Relaxed structures: VNi7

Biaxial strain was applied to VNi7 in the (001) plane. Positive strain is tensile. The atoms and the rest of the lattice relaxed, so that the only stress is the imposed one.

VNi7 (Fm-3m), spin-polarized, relaxed in LDA (our DFT code) (doubtful):
{"group": "Fm-3m", "cell": {"a": 6.891}, "sites": [["Ni", "4b", 0, 0, 0.5], ["Ni", "24d", 0, 0.25, 0.25], ["V", "4a", 0, 0, 0]]}

VNi7 (Fm-3m), +1% biaxial strain in the (001) plane, spin-polarized, relaxed in PBEsol (Quantum ESPRESSO):
{"group": "I4/mmm", "cell": {"a": 4.975, "c": 6.877}, "sites": [["Ni", "2b", 0, 0, 0.5], ["Ni", "4c", 0, 0.5, 0], ["Ni", "8f", 0.25, 0.25, 0.25], ["V", "2a", 0, 0, 0]]}

VNi7 (Fm-3m), +1% biaxial strain in the (001) plane, spin-polarized, relaxed in LDA (our DFT code) (doubtful):
{"group": "I4/mmm", "cell": {"a": 4.921, "c": 6.803}, "sites": [["Ni", "2b", 0, 0, 0.5], ["Ni", "4c", 0, 0.5, 0], ["Ni", "8f", 0.25, 0.25, 0.25], ["V", "2a", 0, 0, 0]]}

VNi7 (Fm-3m), +2% biaxial strain in the (001) plane, spin-polarized, relaxed in PBEsol (Quantum ESPRESSO):
{"group": "I4/mmm", "cell": {"a": 5.024, "c": 6.788}, "sites": [["Ni", "2b", 0, 0, 0.5], ["Ni", "4c", 0, 0.5, 0], ["Ni", "8f", 0.25, 0.25, 0.25], ["V", "2a", 0, 0, 0]]}

VNi7 (Fm-3m), +2% biaxial strain in the (001) plane, spin-polarized, relaxed in LDA (our DFT code) (doubtful):
{"group": "I4/mmm", "cell": {"a": 4.97, "c": 6.715}, "sites": [["Ni", "2b", 0, 0, 0.5], ["Ni", "4c", 0, 0.5, 0], ["Ni", "8f", 0.25, 0.25, 0.25], ["V", "2a", 0, 0, 0]]}

VNi7 (Fm-3m), +3% biaxial strain in the (001) plane, spin-polarized, relaxed in PBEsol (Quantum ESPRESSO):
{"group": "I4/mmm", "cell": {"a": 5.073, "c": 6.696}, "sites": [["Ni", "2b", 0, 0, 0.5], ["Ni", "4c", 0, 0.5, 0], ["Ni", "8f", 0.25, 0.25, 0.25], ["V", "2a", 0, 0, 0]]}

VNi7 (Fm-3m), +3% biaxial strain in the (001) plane, spin-polarized, relaxed in LDA (our DFT code) (doubtful):
{"group": "I4/mmm", "cell": {"a": 5.019, "c": 6.623}, "sites": [["Ni", "2b", 0, 0, 0.5], ["Ni", "4c", 0, 0.5, 0], ["Ni", "8f", 0.25, 0.25, 0.25], ["V", "2a", 0, 0, 0]]}

VNi7 (Fm-3m), +3% biaxial strain in the (001) plane, other dimensions held, spin-polarized, relaxed in PBEsol (Quantum ESPRESSO):
{"group": "I4/mmm", "cell": {"a": 5.073, "c": 6.966}, "sites": [["Ni", "2b", 0, 0, 0.5], ["Ni", "4c", 0, 0.5, 0], ["Ni", "8f", 0.25, 0.25, 0.25], ["V", "2a", 0, 0, 0]]}

VNi7 (Fm-3m), +3% biaxial strain in the (001) plane, other dimensions held, spin-polarized, relaxed in LDA (our DFT code) (doubtful):
{"group": "I4/mmm", "cell": {"a": 5.019, "c": 6.891}, "sites": [["Ni", "2b", 0, 0, 0.5], ["Ni", "4c", 0, 0.5, 0], ["Ni", "8f", 0.25, 0.25, 0.25], ["V", "2a", 0, 0, 0]]}
